Triclinic Sc6InGaAl4N12 from first principles

Sc6InGaAl4N12 was derived from Sc3InAl2N6 (C2/m; itself made from ScN by substitution) by replacing 50% of the In by Ga in an ordered pattern.

Structure relaxed by PBEsol in the program VASP. Also run on that structure: the hybrid r2SCAN0 (VASP). Relaxed separately: the machine-learned potential PET-OMat-S.

Computing times, on virtual CPUs of a shared server
Method | k-points | One run
PBEsol (VASP) | 4×3×4 | 4.6 min on 8 CPUs
r2SCAN0 (VASP) | 2×2×2 | 14 min on 16 CPUs
PET-OMat-S | n/a | under 1 s on 1 CPU
One run is the wall time to compute the 24-atom cell from scratch, at fixed geometry with those k-points, plus any analysis of its bands, orbitals and charges, which differs between methods.

Property | Method and value
Band gap (eV) | PBEsol gives 1.04, r2SCAN0 gives 3.40
Formation energy (eV/atom) | PBEsol gives −1.421, PET-OMat-S gives −1.299
Volume per atom (Å³) | PBEsol gives 10.23, PET-OMat-S gives 10.51
Bulk modulus (GPa) | PET-OMat-S gives 204

In PBEsol the gap is indirect; the valence edge is mainly N p; the conduction edge is mainly Sc d.

At 0 K, PET-OMat-S finds no imaginary vibration at the zone centre. Its PBEsol energy of mixing from Sc3InAl2N6 and Sc3GaAl2N6 in the C2/m structure is +4 meV/atom.

data_Sc6InGaAl4N12
_symmetry_space_group_name_H-M 'P-1'
_symmetry_Int_Tables_number 2
_cell_length_a 6.179
_cell_length_b 6.834
_cell_length_c 6.844
_cell_angle_alpha 73.38
_cell_angle_beta 63.19
_cell_angle_gamma 76.94
loop_
_atom_site_label
_atom_site_fract_x
_atom_site_fract_y
_atom_site_fract_z
N1 0.116 0.9883 0.2542
N2 0.3649 0.0132 0.7445
N3 0.2011 0.3432 0.4239
N4 0.7019 0.3427 0.4271
N5 0.0338 0.6683 0.0975
N6 0.5361 0.6569 0.1011
Al1 0.163 0.6612 0.3384
Al2 0.3325 0.3389 0.6607
Sc1 0.0818 0.3345 0.1667
Sc2 0.5849 0.3326 0.1664
Sc3 0.7494 0.0007 0.5014
Ga1 0 0 0
In1 0.5 0 0